Relaxed structures: NbN

Hydrostatic pressure was applied to NbN. The atoms and the lattice relaxed at each pressure.

NbN (P-6m2), relaxed in AM05 (VASP):
{"group": "P-6m2", "cell": {"a": 2.946, "c": 2.871}, "sites": [["N", "1a", 0, 0, 0], ["Nb", "1d", "1/3", "2/3", 0.5]]}

NbN (P-6m2), relaxed in r2SCAN (VASP):
{"group": "P-6m2", "cell": {"a": 2.972, "c": 2.898}, "sites": [["N", "1a", 0, 0, 0], ["Nb", "1d", "1/3", "2/3", 0.5]]}

NbN (P-6m2), relaxed in PBE (CP2K):
{"group": "P-6m2", "cell": {"a": 2.971, "c": 2.891}, "sites": [["N", "1a", 0, 0, 0], ["Nb", "1d", "1/3", "2/3", 0.5]]}

NbN (P-6m2), at 3 GPa, relaxed in PBEsol (GPAW):
{"group": "P-6m2", "cell": {"a": 2.92, "c": 2.844}, "sites": [["N", "1a", 0, 0, 0], ["Nb", "1d", "1/3", "2/3", 0.5]]}

NbN (P-6m2), at 3 GPa, relaxed in AM05 (VASP):
{"group": "P-6m2", "cell": {"a": 2.937, "c": 2.864}, "sites": [["N", "1a", 0, 0, 0], ["Nb", "1d", "1/3", "2/3", 0.5]]}

NbN (P-6m2), at 6 GPa, relaxed in PBEsol (GPAW):
{"group": "P-6m2", "cell": {"a": 2.911, "c": 2.837}, "sites": [["N", "1a", 0, 0, 0], ["Nb", "1d", "1/3", "2/3", 0.5]]}

NbN (P-6m2), at 6 GPa, relaxed in AM05 (VASP):
{"group": "P-6m2", "cell": {"a": 2.928, "c": 2.857}, "sites": [["N", "1a", 0, 0, 0], ["Nb", "1d", "1/3", "2/3", 0.5]]}

NbN (P-6m2), at 9 GPa, relaxed in PBEsol (GPAW):
{"group": "P-6m2", "cell": {"a": 2.903, "c": 2.831}, "sites": [["N", "1a", 0, 0, 0], ["Nb", "1d", "1/3", "2/3", 0.5]]}

NbN (P-6m2), at 9 GPa, relaxed in AM05 (VASP):
{"group": "P-6m2", "cell": {"a": 2.92, "c": 2.85}, "sites": [["N", "1a", 0, 0, 0], ["Nb", "1d", "1/3", "2/3", 0.5]]}

NbN (P-6m2), at 12 GPa, relaxed in PBEsol (GPAW):
{"group": "P-6m2", "cell": {"a": 2.895, "c": 2.824}, "sites": [["N", "1a", 0, 0, 0], ["Nb", "1d", "1/3", "2/3", 0.5]]}

NbN (P-6m2), at 12 GPa, relaxed in AM05 (VASP):
{"group": "P-6m2", "cell": {"a": 2.911, "c": 2.844}, "sites": [["N", "1a", 0, 0, 0], ["Nb", "1d", "1/3", "2/3", 0.5]]}

NbN (P-6m2), at 12 GPa, relaxed in r2SCAN (VASP):
{"group": "P-6m2", "cell": {"a": 2.936, "c": 2.87}, "sites": [["N", "1a", 0, 0, 0], ["Nb", "1d", "1/3", "2/3", 0.5]]}

NbN (P-6m2), at 12 GPa, relaxed in PBE (CP2K):
{"group": "P-6m2", "cell": {"a": 2.933, "c": 2.862}, "sites": [["N", "1a", 0, 0, 0], ["Nb", "1d", "1/3", "2/3", 0.5]]}
